Relaxed structures: Ga4Al3Sb7

In Ga4Al3Sb7, every Al atom was replaced by B or In. Each began in the structure of Ga4Al3Sb7, and the atoms and the lattice relaxed within its symmetry.

Ga4B3Sb7 (R3m), relaxed in PBEsol:
{"group": "R3m", "cell": {"a": 4.046, "c": 70.241}, "sites": [["B", "3a", 0, 0, 0.2826], ["B", "3a", 0, 0, 0.4284], ["B", "3a", 0, 0, 0.5741], ["Ga", "3a", 0, 0, 0.1419], ["Ga", "3a", 0, 0, 0.7146], ["Ga", "3a", 0, 0, 0.8604], ["Ga", "3a", 0, 0, 0.9961], ["Sb", "3a", 0, 0, 0.1045], ["Sb", "3a", 0, 0, 0.2503], ["Sb", "3a", 0, 0, 0.396], ["Sb", "3a", 0, 0, 0.5418], ["Sb", "3a", 0, 0, 0.6775], ["Sb", "3a", 0, 0, 0.8233], ["Sb", "3a", 0, 0, 0.9587]]}

Ga4In3Sb7 (R3m), relaxed in r2SCAN:
{"group": "R3m", "cell": {"a": 4.468, "c": 76.793}, "sites": [["Ga", "3a", 0, 0, 0.1446], ["Ga", "3a", 0, 0, 0.286], ["Ga", "3a", 0, 0, 0.8568], ["Ga", "3a", 0, 0, 0.9982], ["In", "3a", 0, 0, 0.4302], ["In", "3a", 0, 0, 0.5716], ["In", "3a", 0, 0, 0.7131], ["Sb", "3a", 0, 0, 0.0328], ["Sb", "3a", 0, 0, 0.1793], ["Sb", "3a", 0, 0, 0.3207], ["Sb", "3a", 0, 0, 0.4671], ["Sb", "3a", 0, 0, 0.6085], ["Sb", "3a", 0, 0, 0.7498], ["Sb", "3a", 0, 0, 0.8913]]}
